Relaxed structures: W4MoS6Te4

Sheets with different numbers of layers were taken from layered W4MoS6Te4, stacked as in the bulk. Each sheet stands free in vacuum, and its atoms and in-plane lattice relaxed.

W4MoS6Te4 (Cm), relaxed in rVV10:
{"group": "Cm", "cell": {"a": 13.745, "b": 3.364, "c": 15.018, "beta": 107.81}, "sites": [["Mo", "2a", 0.4032, 0, 0.7913], ["S", "2a", 0.1546, 0.5, 0.0569], ["S", "2a", 0.2301, 0, 0.6837], ["S", "2a", 0.2369, 0, 0.2539], ["S", "2a", 0.3292, 0.5, 0.4483], ["S", "2a", 0.4366, 0, 0.0806], ["S", "2a", 0.4371, 0, 0.6405], ["Te", "2a", 0.0683, 0, 0.8425], ["Te", "2a", 0.0977, 0.5, 0.4933], ["Te", "2a", 0.3184, 0.5, 0.8903], ["Te", "2a", 0.4944, 0.5, 0.2806], ["W", "2a", 0.0174, 0, 0.0075], ["W", "2a", 0.102, 0.5, 0.1987], ["W", "2a", 0.1931, 0, 0.3998], ["W", "2a", 0.3001, 0.5, 0.6009]]}

W4MoS6Te4 (Cm), relaxed in r2SCAN+D3(BJ)-ATM:
{"group": "Cm", "cell": {"a": 13.851, "b": 3.314, "c": 14.893, "beta": 108.67}, "sites": [["Mo", "2a", 0.0958, 0.5, 0.2085], ["S", "2a", 0.0619, 0.5, 0.9204], ["S", "2a", 0.0649, 0.5, 0.3592], ["S", "2a", 0.1732, 0, 0.5512], ["S", "2a", 0.266, 0.5, 0.7453], ["S", "2a", 0.2669, 0.5, 0.3166], ["S", "2a", 0.3488, 0, 0.9424], ["Te", "2a", 0.0024, 0, 0.7199], ["Te", "2a", 0.1791, 0, 0.1115], ["Te", "2a", 0.3988, 0, 0.507], ["Te", "2a", 0.4336, 0.5, 0.1559], ["W", "2a", 0.1997, 0, 0.3991], ["W", "2a", 0.3071, 0.5, 0.6], ["W", "2a", 0.3989, 0, 0.8014], ["W", "2a", 0.4837, 0.5, 0.9929]]}

A sheet of W4MoS6Te4 (Cm), 1 layer, relaxed in r2SCAN+D3(BJ):
15
Lattice="14.3312 -0.0024 0 -0.3823 3.2905 0 0 0 17.0191" pbc="T T F"
Te 12.083 3.071 6.461
S 0.882 1.77 6.849
S 9.279 1.078 6.889
S 3.823 0.444 7.073
S 6.347 2.405 7.111
W 0.111 0.013 8.338
Mo 11.217 1.303 8.323
W 2.618 1.972 8.506
W 8.308 2.633 8.478
W 5.648 0.656 8.627
S 9.462 1.099 9.944
S 0.703 1.749 9.908
Te 12.071 3.07 10.167
Te 3.667 0.426 10.476
Te 6.516 2.425 10.5

A sheet of W4MoS6Te4 (Cm), 1 layer, relaxed in rVV10:
15
Lattice="14.5202 -0.0047 0 -0.3878 3.3382 0 0 0 17.0191" pbc="T T F"
Te 12.241 3.114 6.425
S 0.891 1.795 6.822
S 9.402 1.092 6.865
S 3.874 0.45 7.05
S 6.43 2.439 7.091
W 0.114 0.013 8.334
Mo 11.365 1.32 8.319
W 2.652 2 8.502
W 8.419 2.67 8.477
W 5.722 0.665 8.629
S 0.712 1.774 9.927
S 9.587 1.114 9.965
Te 12.23 3.112 10.197
Te 3.713 0.431 10.511
Te 6.603 2.459 10.536

A sheet of W4MoS6Te4 (Cm), 2 layers, relaxed in r2SCAN+D3(BJ):
30
Lattice="14.3401 -0.0011 0 -0.3822 3.2899 0 0 0 23.807" pbc="T T F"
Te 12.067 3.069 6.468
S 0.874 1.769 6.834
S 9.263 1.076 6.902
S 3.812 0.443 7.06
S 6.34 2.404 7.108
W 0.111 0.013 8.323
Mo 11.2 1.301 8.33
W 2.608 1.97 8.495
W 8.292 2.63 8.489
W 5.63 0.654 8.617
S 0.698 1.748 9.901
S 9.442 1.097 9.96
Te 12.088 3.072 10.145
Te 3.651 0.424 10.471
Te 6.48 2.42 10.496
Te 11.206 1.302 13.304
S 0.014 0.002 13.623
S 8.087 2.607 13.709
S 2.587 1.968 13.828
S 5.523 0.642 13.879
W 13.217 1.536 15.13
Mo 9.996 2.828 15.173
W 1.767 0.205 15.264
W 7.469 0.868 15.279
W 4.418 2.18 15.382
S 13.825 3.273 16.687
S 8.22 2.622 16.765
Te 11.253 1.307 17.002
Te 2.437 1.95 17.23
Te 5.648 0.656 17.266

A sheet of W4MoS6Te4 (Cm), 2 layers, relaxed in rVV10:
30
Lattice="14.5437 -0.0029 0 -0.3881 3.3402 0 0 0 23.807" pbc="T T F"
Te 12.241 3.115 6.417
S 0.892 1.796 6.794
S 9.394 1.091 6.866
S 3.871 0.45 7.029
S 6.43 2.44 7.082
W 0.12 0.014 8.303
Mo 11.36 1.32 8.311
W 2.649 2 8.482
W 8.413 2.67 8.478
W 5.71 0.663 8.612
S 0.71 1.775 9.907
S 9.58 1.113 9.969
Te 12.265 3.118 10.156
Te 3.7 0.43 10.5
Te 6.577 2.457 10.527
Te 11.354 1.319 13.285
S 0.009 0.001 13.601
S 8.202 2.646 13.7
S 2.621 1.997 13.811
S 5.601 0.651 13.868
W 13.403 1.557 15.134
Mo 10.134 2.87 15.189
W 1.789 0.208 15.267
W 7.575 0.88 15.293
W 4.476 2.213 15.391
S 14.02 3.322 16.713
S 8.333 2.661 16.803
Te 11.414 1.326 17.048
Te 5.723 0.665 17.312
Te 2.465 1.979 17.271

A sheet of W4MoS6Te4 (Cm), 2 layers, relaxed in r2SCAN+D3(BJ)-ATM:
30
Lattice="14.3513 -0.001 0 -0.3825 3.2922 0 0 0 23.807" pbc="T T F"
Te 12.073 3.071 6.423
S 0.871 1.77 6.793
S 9.265 1.076 6.859
S 3.812 0.443 7.022
S 6.339 2.405 7.07
W 0.106 0.012 8.28
Mo 11.205 1.302 8.285
W 8.295 2.632 8.447
W 2.606 1.971 8.454
W 5.631 0.654 8.579
S 9.448 1.098 9.916
S 0.692 1.749 9.857
Te 12.091 3.073 10.102
Te 3.649 0.424 10.43
Te 6.485 2.422 10.458
Te 11.224 1.304 13.338
S 0.021 0.002 13.667
S 8.092 2.608 13.747
S 5.529 0.642 13.924
S 2.594 1.97 13.876
W 13.233 1.537 15.171
Mo 10.006 2.831 15.205
W 1.773 0.206 15.31
W 7.478 0.869 15.319
W 4.426 2.183 15.429
S 13.839 3.276 16.729
S 8.233 2.625 16.802
Te 11.263 1.309 17.036
Te 5.66 0.658 17.311
Te 2.444 1.952 17.276
